Relaxed structures: SrBi2O6

One point defect at a time was put into SrBi2O6: Bi vacancy; Sr-on-Bi antisite; H interstitial. The perfect cell has 27 atoms. Its lattice was held, and the atoms relaxed.

A neutral Bi vacancy in SrBi2O6 (P-31m), 27-atom cell, spin-polarized, relaxed in r2SCAN (VASP):
{"group": "C2", "cell": {"a": 12.101, "b": 9.675, "c": 7.747, "beta": 106.37}, "sites": [["Bi", "2b", 0, 0.824, 0.5], ["Bi", "4c", 0.1432, 0.3398, 0.8611], ["Bi", "4c", 0.1661, 0.0055, 0.8249], ["O", "4c", 0.0089, 0.4681, 0.856], ["O", "4c", 0.0307, 0.8634, 0.7829], ["O", "4c", 0.0423, 0.159, 0.8359], ["O", "4c", 0.0562, 0.3349, 0.523], ["O", "4c", 0.1123, 0.6663, 0.5008], ["O", "4c", 0.1323, 0.9809, 0.5455], ["O", "4c", 0.2126, 0.3422, 0.1399], ["O", "4c", 0.2256, 0.9919, 0.1154], ["O", "4c", 0.2367, 0.689, 0.1821], ["Sr", "2a", 0, 0.6938, 0], ["Sr", "4c", 0.1764, 0.153, 0.3353]]}

A neutral Bi vacancy in SrBi2O6 (P-31m), 27-atom cell, spin-polarized, relaxed in PBEsol (VASP):
{"group": "C2", "cell": {"a": 12.058, "b": 9.666, "c": 7.727, "beta": 106.19}, "sites": [["Bi", "2b", 0, 0.822, 0.5], ["Bi", "4c", 0.1431, 0.3399, 0.8618], ["Bi", "4c", 0.1661, 0.0054, 0.8238], ["O", "4c", 0.0087, 0.4689, 0.8609], ["O", "4c", 0.0297, 0.8631, 0.7832], ["O", "4c", 0.0409, 0.1588, 0.8341], ["O", "4c", 0.0561, 0.3395, 0.523], ["O", "4c", 0.1153, 0.6666, 0.5001], ["O", "4c", 0.1331, 0.9798, 0.5436], ["O", "4c", 0.2126, 0.3407, 0.1413], ["O", "4c", 0.2242, 0.9918, 0.1148], ["O", "4c", 0.2359, 0.689, 0.1831], ["Sr", "2a", 0, 0.6949, 0], ["Sr", "4c", 0.1766, 0.1511, 0.3338]]}

A neutral Sr-on-Bi antisite in SrBi2O6 (P-31m), 27-atom cell, spin-polarized, relaxed in r2SCAN (VASP):
{"group": "R32", "cell": {"a": 9.675, "c": 16.102}, "sites": [["Bi", "6c", 0, 0, 0.1666], ["Bi", "9e", 0, 0.3417, 0.5], ["O", "18f", 0.0801, 0.2061, 0.0929], ["O", "18f", 0.0909, 0.2356, 0.4205], ["O", "18f", 0.0969, 0.2106, 0.7623], ["Sr", "3b", 0, 0, 0.5], ["Sr", "9d", 0, 0.6752, 0]]}

A neutral Sr-on-Bi antisite in SrBi2O6 (P-31m), 27-atom cell, spin-polarized, relaxed in PBEsol (VASP):
{"group": "R32", "cell": {"a": 9.666, "c": 16.034}, "sites": [["Bi", "6c", 0, 0, 0.3352], ["Bi", "9d", 0, 0.3399, 0], ["O", "18f", 0.0809, 0.207, 0.5913], ["O", "18f", 0.0935, 0.2369, 0.9206], ["O", "18f", 0.0974, 0.2105, 0.2625], ["Sr", "3a", 0, 0, 0], ["Sr", "9e", 0, 0.6726, 0.5]]}

A neutral H interstitial in SrBi2O6 (P-31m), 27-atom cell, relaxed in r2SCAN (VASP):
28
Lattice="5.5857 0 5.3674 -2.7928 4.8373 5.3674 -2.7928 -4.8373 5.3674" pbc="T T T"
Sr 0.067 -0.001 0.08
O -1.004 1.855 3.926
O -0.952 -1.752 3.984
O 2.093 0.006 3.984
Sr -0.03 0.167 5.426
H 1.381 -2.276 5.856
O 1.125 -1.833 6.707
O -1.728 -3.041 6.953
O -1.998 0.05 6.985
O 3.597 0.033 6.953
O 1.055 1.813 6.985
O -1.689 3.041 7.013
Bi 0.007 -3.259 8.142
Bi -2.746 -1.578 8.107
Bi 2.919 -1.578 8.142
Bi 2.839 1.647 8.107
Bi -2.728 1.631 8.194
Bi 0.051 3.235 8.194
O 1.785 -2.977 9.237
O -0.952 -1.731 9.241
O 2.075 0.017 9.241
O -3.468 0.012 9.319
O 1.824 3.067 9.319
O -1.011 1.866 9.47
Sr 0.093 -0.045 10.821
O 1.091 -1.775 12.298
O -2.015 -0.004 12.347
O 1.111 1.801 12.347

A neutral H interstitial in SrBi2O6 (P-31m), 27-atom cell, relaxed in PBEsol (VASP):
28
Lattice="5.5807 0 5.3446 -2.7903 4.833 5.3446 -2.7903 -4.833 5.3446" pbc="T T T"
Sr 0.067 -0.001 0.084
O -1.001 1.848 3.925
O -0.968 -1.74 3.977
O 2.091 0.026 3.977
Sr -0.028 0.164 5.405
H 1.39 -2.293 5.767
O 1.131 -1.844 6.644
O -1.726 -3.037 6.903
O 3.593 0.034 6.903
O -1.987 0.058 6.958
O 1.043 1.807 6.958
O -1.69 3.042 6.987
Bi 0.013 -3.251 8.089
Bi -2.741 -1.577 8.076
Bi 2.909 -1.579 8.089
Bi 2.836 1.643 8.076
Bi -2.73 1.633 8.175
Bi 0.051 3.238 8.175
O 1.786 -2.978 9.203
O -0.938 -1.725 9.204
O 2.063 0.008 9.204
O -3.466 0.007 9.304
O 1.826 3.063 9.304
O -1.026 1.892 9.491
Sr 0.096 -0.051 10.777
O 1.09 -1.773 12.235
O -2.007 -0.011 12.283
O 1.113 1.79 12.283
